Magnetic moments of MnFeW2O8 (C2/m)

The starting structure is that of MnMoO4 (C2/m), with the Mn on one of its sites replaced by Fe, and Mo replaced by W.

VASP relaxed the atoms and the lattice in PBE+U, with PBE PAW potentials (O, Mn_pv, Fe_pv, W_sv), a 520 eV cutoff, Gaussian smearing of 0.05 eV, U = 3.9 eV on Mn d, U = 5.3 eV on Fe d, U = 6.2 eV on W d and 3×3×3 k-points along the computed cell's own vectors. r2SCAN was run once at that geometry, with no U, from the same starting spins. The spins are collinear and spin–orbit coupling is left out, so no moment has an orbital part. An atom's moment is the part within a sphere round it, so the atoms' moments needn't add up to the cell's. In a test, such moments on V to Ni lay typically 0.2 to 0.4 μB from measured ordered moments. In a test, a search of spin orders like the one below ended with antiparallel spins for three in four known antiferromagnets, and with parallel ones for seven in eight ferromagnets.

Computing times, on virtual CPUs of a shared Intel Xeon server
Method | k-points | Work | Runs | Total CPU time
PBE+U (VASP) | 3×3×3 | 1 cell of 24 atoms, relaxed | 4 | 1.7 h
r2SCAN (VASP) | 3×3×3 | 1 cell of 24 atoms, fixed geometry | 1 | 69 min
A total includes any relaxation, mostly from another method's geometry, and further runs for band edges, spin states, other properties or references, whose cells and meshes can differ.

The PBE+U formation energy is against the pure elements, each relaxed by the same method but with no U on Mn, Fe or W. It includes the fitted corrections of Wang et al. (2021) that the Materials Project uses: −0.687 eV for each O, −1.668 eV for each Mn, −2.256 eV for each Fe and −4.438 eV for each W. In a test on known compounds, such values lay typically 0.05 eV per atom from measured enthalpies, and over 0.18 in one case of ten. It doesn't show whether the crystal is stable against other compounds.

The crystal is monoclinic (C2/m). Its 24-atom cell in extended XYZ format, in Å:
24
Lattice="5.3224 -4.8225 0.0089 5.3224 4.8225 0.0089 -2.1097 0 7.0248" pbc="T T T"
O 2.892 -1.484 3.296
O 5.643 -1.484 3.746
O 5.643 1.484 3.746
O 2.892 1.484 3.296
O 4.457 -3.363 1.346
O 4.078 -3.363 5.697
O 4.078 3.363 5.697
O 4.457 3.363 1.346
O 8.159 0 3.276
O 0.376 0 3.767
O 1.797 0 1.035
O 6.738 0 6.008
O 6.581 1.388 0.771
O 1.954 -1.388 6.271
O 1.954 1.388 6.271
O 6.581 -1.388 0.771
Mn 4.268 -3.059 3.521
Mn 4.268 3.059 3.521
Fe 8.162 0 0.985
Fe 0.373 0 6.058
W 5.322 -2.418 0.009
W 5.322 2.418 0.009
W 2.005 0 2.833
W 6.53 0 4.209

Spin moments in μB, in the same order of atoms:
PBE+U: 0.00 0.00 0.00 0.00 0.02 0.02 0.02 0.02 0.02 0.02 0.01 0.01 0.01 0.01 0.01 0.01 4.62 4.62 3.76 3.76 0.10 0.10 0.11 0.11
r2SCAN: 0.02 0.02 0.02 0.02 0.04 0.04 0.04 0.04 0.05 0.05 0.04 0.04 0.05 0.05 0.05 0.05 4.53 4.53 3.72 3.72 0.03 0.03 0.08 0.08

Property | Method and value
Net spin moment of the 24-atom cell | PBE+U gives 18.00 μB, r2SCAN gives 18.00 μB
Formation energy | PBE+U gives −2.040 eV/atom
Volume | PBE+U gives 15.03 Å³ per atom

In PBE+U the state given has parallel spins, and a gap at the computed k-points. Its spins started with sizes of 5 μB on Mn, 5 μB on Fe and 0.6 μB on W. The crystal was first relaxed from a start with parallel spins, and two other patterns of signs were then tried at that geometry. The first state is the one given. The nearest other had antiparallel spins that don't cancel, with a net moment of 2.00 μB for this cell, and lay 2 meV per atom of Fe or Mn above it. So small a difference leaves the true order open. The relaxation kept the symmetry of the atoms and their starting spins. Any distortions of under 0.02 Å were then averaged out.